Monoclinic Au6Sn5 from first principles

Au6Sn5 was built from Cu6Sn5 (C2/c) by replacing Cu by Au.

The DFT code relaxed the cell in PBEsol, with the DFT code's soft PAW datasets, plane waves to 420 eV, Gaussian smearing of 0.1 eV. That geometry also served for the hybrid HSE06. A copy was also relaxed with the machine-learned potential PET-OMat-S and r2SCAN.

Computing times, on virtual CPUs of a shared AMD EPYC server
Method | k-points | One run
PBEsol | 5×5×3 | 89 s on 2 CPUs
r2SCAN | 5×5×3 | 96 s on 2 CPUs
HSE06 | 5×5×3 | 2.5 min on 16 CPUs
PET-OMat-S | n/a | under 1 s on 1 CPU
One run is the wall time to compute the 22-atom cell from scratch, at fixed geometry with those k-points, plus any analysis of its bands, orbitals and charges, which differs between methods.

HSE06 tends to make a metal's bands too wide and its moments too large, so a GGA is often nearer to measurement. The density of states is a broadened average over interpolated bands, and can be 20% or more from the value at the Fermi level itself.

Property | PBEsol | HSE06 | PET-OMat-S | r2SCAN
Formation energy (eV/atom) | −0.137 | n/a | −0.154 | −0.054
Volume per atom (Å³) | 22.08 | n/a | 23.36 | 22.64
Bulk modulus (GPa) | n/a | n/a | 71 | n/a
Density of states within 0.4 eV of E_F (states/eV per atom) | 0.37 | 0.32 | n/a | 0.37

It has no band gap in PBEsol. It has none in HSE06 either.

At 0 K, PET-OMat-S finds a vibration that is very soft or unstable.

data_Au6Sn5
_symmetry_space_group_name_H-M 'C2/c'
_symmetry_Int_Tables_number 15
_cell_length_a 11.957
_cell_length_b 7.705
_cell_length_c 10.671
_cell_angle_alpha 90
_cell_angle_beta 98.86
_cell_angle_gamma 90
loop_
_atom_site_label
_atom_site_fract_x
_atom_site_fract_y
_atom_site_fract_z
Au1 0 0 0
Au2 0 0.1701 0.25
Au3 0.1133 0.4893 0.2275
Au4 0.3027 0.4961 0.1044
Sn1 0 0.1927 0.75
Sn2 0.1052 0.3391 0.4787
Sn3 0.2067 0.1648 0.1385